Computed properties of Sr2CaHf2O7 (I4mm)

This crystal was modelled from Sr2CaTi2O7 (I4mm; itself made from Sr3Ti2O7 by substitution) by replacing Ti by Hf.

Method
Structure relaxed by PBE in the program VASP. Also run on that structure: the hybrid PBEsol0 (VASP) and r2SCAN (VASP). Relaxed separately: the machine-learned potential SevenNet-0.

Computing times, on virtual CPUs of a shared server
Method | k-points | One run
PBE (VASP) | 6×6×6 | 3.9 min on 2 CPUs
r2SCAN (VASP) | 6×6×6 | 6.9 min on 6 CPUs
PBEsol0 (VASP) | 3×3×3 | 4.3 min on 16 CPUs
SevenNet-0 | n/a | under 1 s on 1 CPU
One run is the wall time to compute the 12-atom cell from scratch, at fixed geometry with those k-points, plus any analysis of its bands, orbitals and charges, which differs between methods.

A machine-learned potential finds that this structure, once disturbed, distorts and gains at least 42 meV per atom. The PBEsol0 k-mesh misses a band edge, which was reached by a step of 0.12 eV along the PBE bands.

Structure
Tetragonal, I4mm (No. 107), with a = 4.121 Å, c = 20.681 Å
O 4b (0, 1/2, 0.0996), 2a (0, 0, 0.2027), 2a (0, 0, 0.0004), 4b (0, 1/2, 0.3996), 2a (0, 0, 0.8001)
Ca 2a (0, 0, 0.3124)
Hf 2a (0, 0, 0.8982), 2a (0, 0, 0.1012)
Sr 2a (0, 0, 0.6873), 2a (0, 0, 0.4991)

Hf has 6 O at 2.03 to 2.11 Å.

Properties
Property | Method and value
Band gap (eV) | PBE gives 3.60, PBEsol0 gives 5.76, r2SCAN gives 4.14
Formation energy (eV/atom) | PBE gives −3.260, SevenNet-0 gives −3.281
Volume per atom (Å³) | PBE gives 14.64, SevenNet-0 gives 14.66
Harmonic-mean electron mass (m_e) | PBE gives 0.517
Harmonic-mean hole mass (m_e) | PBE gives 1.39

In PBE the gap is indirect; the valence edge is mainly O p; the conduction edge is mainly Hf d.

Stability
At 0 K, SevenNet-0 finds it unstable, with imaginary vibration at the zone centre (down to 116i cm⁻¹).